Relaxed structures: Ta5NbCN2

In Ta5NbCN2, every Nb atom was replaced by V or Zr. Each began in the structure of Ta5NbCN2, and the atoms and the lattice relaxed within its symmetry.

Ta5NbCN2 (P3m1), relaxed in PBEsol (our DFT code):
{"group": "P3m1", "cell": {"a": 3.095, "c": 14.505}, "sites": [["C", "1b", "1/3", "2/3", 0.6665], ["N", "1b", "1/3", "2/3", 0.0004], ["N", "1b", "1/3", "2/3", 0.3336], ["Nb", "1a", 0, 0, 0.2494], ["Ta", "1a", 0, 0, 0.5809], ["Ta", "1a", 0, 0, 0.9175], ["Ta", "1c", "2/3", "1/3", 0.084], ["Ta", "1c", "2/3", "1/3", 0.4154], ["Ta", "1c", "2/3", "1/3", 0.7521]]}

Ta5NbCN2 (P3m1), relaxed in SCAN (VASP):
{"group": "P3m1", "cell": {"a": 3.097, "c": 14.543}, "sites": [["C", "1b", "1/3", "2/3", 0.6668], ["N", "1b", "1/3", "2/3", 0.336], ["N", "1b", "1/3", "2/3", 0.9993], ["Nb", "1a", 0, 0, 0.2475], ["Ta", "1a", 0, 0, 0.581], ["Ta", "1a", 0, 0, 0.9156], ["Ta", "1c", "2/3", "1/3", 0.0835], ["Ta", "1c", "2/3", "1/3", 0.4181], ["Ta", "1c", "2/3", "1/3", 0.7523]]}

Ta5VCN2 (P3m1), relaxed in PBEsol (our DFT code):
{"group": "P3m1", "cell": {"a": 3.062, "c": 14.29}, "sites": [["C", "1b", "1/3", "2/3", 0.6652], ["N", "1b", "1/3", "2/3", 0.0069], ["N", "1b", "1/3", "2/3", 0.3229], ["Ta", "1a", 0, 0, 0.5777], ["Ta", "1a", 0, 0, 0.9215], ["Ta", "1c", "2/3", "1/3", 0.0929], ["Ta", "1c", "2/3", "1/3", 0.4082], ["Ta", "1c", "2/3", "1/3", 0.7528], ["V", "1a", 0, 0, 0.2519]]}

Ta5VCN2 (P3m1), relaxed in SCAN (VASP):
{"group": "P3m1", "cell": {"a": 3.059, "c": 14.315}, "sites": [["C", "1b", "1/3", "2/3", 0.665], ["N", "1b", "1/3", "2/3", 0.0067], ["N", "1b", "1/3", "2/3", 0.3237], ["Ta", "1a", 0, 0, 0.5773], ["Ta", "1a", 0, 0, 0.9199], ["Ta", "1c", "2/3", "1/3", 0.0942], ["Ta", "1c", "2/3", "1/3", 0.4096], ["Ta", "1c", "2/3", "1/3", 0.7529], ["V", "1a", 0, 0, 0.2507]]}

Ta5ZrCN2 (P3m1), relaxed in PBEsol (our DFT code):
{"group": "P3m1", "cell": {"a": 3.11, "c": 14.738}, "sites": [["C", "1b", "1/3", "2/3", 0.668], ["N", "1b", "1/3", "2/3", 0.3397], ["N", "1b", "1/3", "2/3", 0.9955], ["Ta", "1a", 0, 0, 0.5841], ["Ta", "1a", 0, 0, 0.9141], ["Ta", "1c", "2/3", "1/3", 0.0775], ["Ta", "1c", "2/3", "1/3", 0.421], ["Ta", "1c", "2/3", "1/3", 0.752], ["Zr", "1a", 0, 0, 0.2482]]}

Ta5ZrCN2 (P3m1), relaxed in SCAN (VASP):
{"group": "P3m1", "cell": {"a": 3.112, "c": 14.753}, "sites": [["C", "1b", "1/3", "2/3", 0.668], ["N", "1b", "1/3", "2/3", 0.3407], ["N", "1b", "1/3", "2/3", 0.9947], ["Ta", "1a", 0, 0, 0.5839], ["Ta", "1a", 0, 0, 0.9125], ["Ta", "1c", "2/3", "1/3", 0.0779], ["Ta", "1c", "2/3", "1/3", 0.4225], ["Ta", "1c", "2/3", "1/3", 0.7523], ["Zr", "1a", 0, 0, 0.2474]]}
